Relaxed structures: GeSe

In a sheet of GeSe, every Ge atom was replaced by Cd, Sn or Pb. Each began in the structure of GeSe, and the atoms and the in-plane lattice relaxed within its symmetry.

A sheet of CdSe, unstable to distortion according to a learned potential, relaxed in PBEsol (GPAW):
4
Lattice="0 -3.8619 0 3.8619 0 0 0 0 15.8626" pbc="T T F"
Se 2.896 -2.162 6.312
Cd 0.965 -0.23 6.82
Cd 2.896 -2.161 9.042
Se 0.965 -0.231 9.551
